Relaxed structures: Pt6Si5

A uniaxial stress strained Pt6Si5 along [010]. Positive strain is tensile. The atoms and the rest of the lattice relaxed, so that the only stress is the imposed one.

Pt6Si5 (P21/m), relaxed in r2SCAN (VASP):
{"group": "P2_1/m", "cell": {"a": 6.182, "b": 3.529, "c": 15.476, "beta": 93.44}, "sites": [["Pt", "2e", 0.0073, 0.25, 0.2816], ["Pt", "2e", 0.1486, 0.75, 0.5519], ["Pt", "2e", 0.1977, 0.25, 0.9986], ["Pt", "2e", 0.2806, 0.25, 0.8218], ["Pt", "2e", 0.341, 0.25, 0.1736], ["Pt", "2e", 0.4716, 0.75, 0.423], ["Si", "2e", 0.0545, 0.75, 0.8802], ["Si", "2e", 0.2222, 0.25, 0.4261], ["Si", "2e", 0.2312, 0.25, 0.665], ["Si", "2e", 0.3159, 0.75, 0.2791], ["Si", "2e", 0.4349, 0.75, 0.0643]]}

Pt6Si5 (P21/m), relaxed in PBEsol (VASP):
{"group": "P2_1/m", "cell": {"a": 6.153, "b": 3.515, "c": 15.419, "beta": 93.67}, "sites": [["Pt", "2e", 0.0067, 0.25, 0.2809], ["Pt", "2e", 0.1483, 0.75, 0.5512], ["Pt", "2e", 0.1953, 0.25, 0.9979], ["Pt", "2e", 0.2816, 0.25, 0.8211], ["Pt", "2e", 0.3426, 0.25, 0.1734], ["Pt", "2e", 0.4745, 0.75, 0.424], ["Si", "2e", 0.0551, 0.75, 0.8808], ["Si", "2e", 0.223, 0.25, 0.4257], ["Si", "2e", 0.23, 0.25, 0.6646], ["Si", "2e", 0.315, 0.75, 0.2796], ["Si", "2e", 0.4338, 0.75, 0.064]]}

Pt6Si5 (P21/m), -1% uniaxial strain along [010], relaxed in r2SCAN (VASP):
{"group": "P2_1/m", "cell": {"a": 6.211, "b": 3.494, "c": 15.506, "beta": 93.36}, "sites": [["Pt", "2e", 0.0074, 0.25, 0.2816], ["Pt", "2e", 0.1486, 0.75, 0.5519], ["Pt", "2e", 0.1977, 0.25, 0.9987], ["Pt", "2e", 0.2806, 0.25, 0.8219], ["Pt", "2e", 0.3399, 0.25, 0.1735], ["Pt", "2e", 0.4713, 0.75, 0.4229], ["Si", "2e", 0.0535, 0.75, 0.8803], ["Si", "2e", 0.2205, 0.25, 0.4261], ["Si", "2e", 0.2333, 0.25, 0.6653], ["Si", "2e", 0.3145, 0.75, 0.2798], ["Si", "2e", 0.4364, 0.75, 0.0644]]}

Pt6Si5 (P21/m), -1% uniaxial strain along [010], relaxed in PBEsol (VASP):
{"group": "P2_1/m", "cell": {"a": 6.183, "b": 3.479, "c": 15.451, "beta": 93.58}, "sites": [["Pt", "2e", 0.0069, 0.25, 0.2809], ["Pt", "2e", 0.1483, 0.75, 0.5512], ["Pt", "2e", 0.1953, 0.25, 0.9979], ["Pt", "2e", 0.2817, 0.25, 0.8213], ["Pt", "2e", 0.3414, 0.25, 0.1732], ["Pt", "2e", 0.4743, 0.75, 0.4239], ["Si", "2e", 0.0539, 0.75, 0.8807], ["Si", "2e", 0.2213, 0.25, 0.4257], ["Si", "2e", 0.2321, 0.25, 0.665], ["Si", "2e", 0.3141, 0.75, 0.2803], ["Si", "2e", 0.4354, 0.75, 0.064]]}

Pt6Si5 (P21/m), -2% uniaxial strain along [010], relaxed in r2SCAN (VASP):
{"group": "P2_1/m", "cell": {"a": 6.24, "b": 3.459, "c": 15.539, "beta": 93.3}, "sites": [["Pt", "2e", 0.0079, 0.25, 0.2815], ["Pt", "2e", 0.1484, 0.75, 0.5519], ["Pt", "2e", 0.1979, 0.25, 0.9987], ["Pt", "2e", 0.2803, 0.25, 0.822], ["Pt", "2e", 0.3391, 0.25, 0.1734], ["Pt", "2e", 0.4714, 0.75, 0.4227], ["Si", "2e", 0.0523, 0.75, 0.8802], ["Si", "2e", 0.2192, 0.25, 0.4261], ["Si", "2e", 0.235, 0.25, 0.6656], ["Si", "2e", 0.3134, 0.75, 0.2806], ["Si", "2e", 0.438, 0.75, 0.0645]]}

Pt6Si5 (P21/m), -2% uniaxial strain along [010], relaxed in PBEsol (VASP):
{"group": "P2_1/m", "cell": {"a": 6.214, "b": 3.444, "c": 15.484, "beta": 93.5}, "sites": [["Pt", "2e", 0.0072, 0.25, 0.2808], ["Pt", "2e", 0.1484, 0.75, 0.5513], ["Pt", "2e", 0.1955, 0.25, 0.9979], ["Pt", "2e", 0.2818, 0.25, 0.8214], ["Pt", "2e", 0.3402, 0.25, 0.1731], ["Pt", "2e", 0.4739, 0.75, 0.4237], ["Si", "2e", 0.0528, 0.75, 0.8807], ["Si", "2e", 0.2195, 0.25, 0.4258], ["Si", "2e", 0.2343, 0.25, 0.6654], ["Si", "2e", 0.3131, 0.75, 0.281], ["Si", "2e", 0.437, 0.75, 0.0641]]}

Pt6Si5 (P21/m), -3% uniaxial strain along [010], relaxed in r2SCAN (VASP):
{"group": "P2_1/m", "cell": {"a": 6.27, "b": 3.423, "c": 15.571, "beta": 93.24}, "sites": [["Pt", "2e", 0.0084, 0.25, 0.2815], ["Pt", "2e", 0.1483, 0.75, 0.552], ["Pt", "2e", 0.1979, 0.25, 0.9988], ["Pt", "2e", 0.2802, 0.25, 0.8221], ["Pt", "2e", 0.3381, 0.25, 0.1733], ["Pt", "2e", 0.4713, 0.75, 0.4225], ["Si", "2e", 0.0512, 0.75, 0.8803], ["Si", "2e", 0.2177, 0.25, 0.4262], ["Si", "2e", 0.2369, 0.25, 0.6659], ["Si", "2e", 0.3123, 0.75, 0.2812], ["Si", "2e", 0.4396, 0.75, 0.0646]]}

Pt6Si5 (P21/m), -3% uniaxial strain along [010], relaxed in PBEsol (VASP):
{"group": "P2_1/m", "cell": {"a": 6.243, "b": 3.409, "c": 15.518, "beta": 93.45}, "sites": [["Pt", "2e", 0.0078, 0.25, 0.2808], ["Pt", "2e", 0.1482, 0.75, 0.5514], ["Pt", "2e", 0.1955, 0.25, 0.998], ["Pt", "2e", 0.2816, 0.25, 0.8216], ["Pt", "2e", 0.3393, 0.25, 0.173], ["Pt", "2e", 0.4741, 0.75, 0.4235], ["Si", "2e", 0.0515, 0.75, 0.8807], ["Si", "2e", 0.2181, 0.25, 0.4258], ["Si", "2e", 0.2362, 0.25, 0.6658], ["Si", "2e", 0.3125, 0.75, 0.2816], ["Si", "2e", 0.4387, 0.75, 0.0642]]}

Pt6Si5 (P21/m), -3% uniaxial strain along [010], other dimensions held, relaxed in r2SCAN (VASP):
{"group": "P2_1/m", "cell": {"a": 6.182, "b": 3.423, "c": 15.477, "beta": 93.44}, "sites": [["Pt", "2e", 0.0082, 0.25, 0.2814], ["Pt", "2e", 0.1483, 0.75, 0.5514], ["Pt", "2e", 0.196, 0.25, 0.998], ["Pt", "2e", 0.2813, 0.25, 0.8216], ["Pt", "2e", 0.3394, 0.25, 0.1729], ["Pt", "2e", 0.4734, 0.75, 0.4231], ["Si", "2e", 0.0516, 0.75, 0.8802], ["Si", "2e", 0.2194, 0.25, 0.4254], ["Si", "2e", 0.2351, 0.25, 0.6657], ["Si", "2e", 0.3156, 0.75, 0.2808], ["Si", "2e", 0.4382, 0.75, 0.0637]]}

Pt6Si5 (P21/m), -3% uniaxial strain along [010], other dimensions held, relaxed in PBEsol (VASP):
{"group": "P2_1/m", "cell": {"a": 6.153, "b": 3.409, "c": 15.419, "beta": 93.67}, "sites": [["Pt", "2e", 0.0077, 0.25, 0.2808], ["Pt", "2e", 0.1481, 0.75, 0.5507], ["Pt", "2e", 0.1938, 0.25, 0.9973], ["Pt", "2e", 0.2823, 0.25, 0.821], ["Pt", "2e", 0.3409, 0.25, 0.1727], ["Pt", "2e", 0.4762, 0.75, 0.424], ["Si", "2e", 0.0518, 0.75, 0.8806], ["Si", "2e", 0.2199, 0.25, 0.4249], ["Si", "2e", 0.2341, 0.25, 0.6655], ["Si", "2e", 0.3156, 0.75, 0.2812], ["Si", "2e", 0.4375, 0.75, 0.0634]]}
